Crystal record: FeRhC (Pnma)

The starting structure is that of Rh2B (Pnma), with the Rh on one of its sites replaced by Fe, and B replaced by C.

VASP relaxed the atoms and the lattice in PBE, with PBE PAW potentials (C, Fe_pv, Rh_pv), a 520 eV cutoff, Gaussian smearing of 0.1 eV and 5×7×5 k-points along the computed cell's own vectors. The spins are collinear and spin–orbit coupling is left out, so no moment has an orbital part. An atom's moment is the part within a sphere round it, so the atoms' moments needn't add up to the cell's. In a test, such moments on V to Ni lay typically 0.2 to 0.4 μB from measured ordered moments. In a test, a search of spin orders like the one below ended with antiparallel spins for three in four known antiferromagnets, and with parallel ones for seven in eight ferromagnets.

Computing times, on virtual CPUs of a shared Intel Xeon server
Method | k-points | Work | Runs | Total CPU time
PBE (VASP) | 5×7×5 | 1 cell of 12 atoms, relaxed | 12 | 3.2 h
A total includes any relaxation, mostly from another method's geometry, and further runs for band edges, spin states, other properties or references, whose cells and meshes can differ.

A machine-learned potential finds that the relaxed structure, once disturbed, distorts and gains about 165 meV per atom or more. The PBE formation energy is against the pure elements, each relaxed by the same method, and has no fitted corrections. In a test on known compounds, such values lay typically 0.05 eV per atom from measured enthalpies, and over 0.18 in one case of ten.

Net spin moment of the 12-atom cell: PBE gives 5.29 μB
Formation energy: PBE gives 0.345 eV/atom
Volume: PBE gives 10.11 Å³ per atom

In PBE the state given has parallel spins, and no gap or one of under 0.1 eV. Its spins started with sizes of 3 μB on Fe. The crystal was first relaxed from a start with parallel spins, and two other patterns of signs were then tried at that geometry. The first state is the one given. The nearest other had antiparallel spins that cancel, and lay 14 meV per atom of Fe above it. An order that wasn't tried may lie lower. The relaxation kept the symmetry of the atoms and their starting spins. Any distortions of under 0.02 Å were then averaged out.

As the formation energy is positive, the crystal is unstable against its elements in this method.

The crystal is orthorhombic, Pnma (No. 62), with a = 5.300 Å, b = 3.835 Å, c = 5.971 Å. These and the sites are of the conventional cell, and the computed one has 12 atoms.

Element | Site | Position | Spin moment in PBE (μB)
C | 4c | 0.2256, 3/4, 0.3861 | −0.07
Fe | 4c | 0.1221, 1/4, 0.5976 | 1.19
Rh | 4c | 0.0443, 1/4, 0.1517 | 0.23